Relaxed structures: Sc2In2AlN5

In Sc2In2AlN5, every In atom was replaced by Ga or Y. Each began in the structure of Sc2In2AlN5, and the atoms and the lattice relaxed within its symmetry.

Sc2Ga2AlN5 (I4mm), held on the lattice of Sc2In2AlN5, relaxed in PBE (VASP):
{"group": "I4mm", "cell": {"a": 3.212, "c": 22.625}, "sites": [["Al", "2a", 0, 0, 0.5947], ["Ga", "2a", 0, 0, 0.0026], ["Ga", "2a", 0, 0, 0.4098], ["N", "2a", 0, 0, 0.0927], ["N", "2a", 0, 0, 0.3029], ["N", "2a", 0, 0, 0.503], ["N", "2a", 0, 0, 0.6879], ["N", "2a", 0, 0, 0.9085], ["Sc", "2a", 0, 0, 0.1907], ["Sc", "2a", 0, 0, 0.807]]}
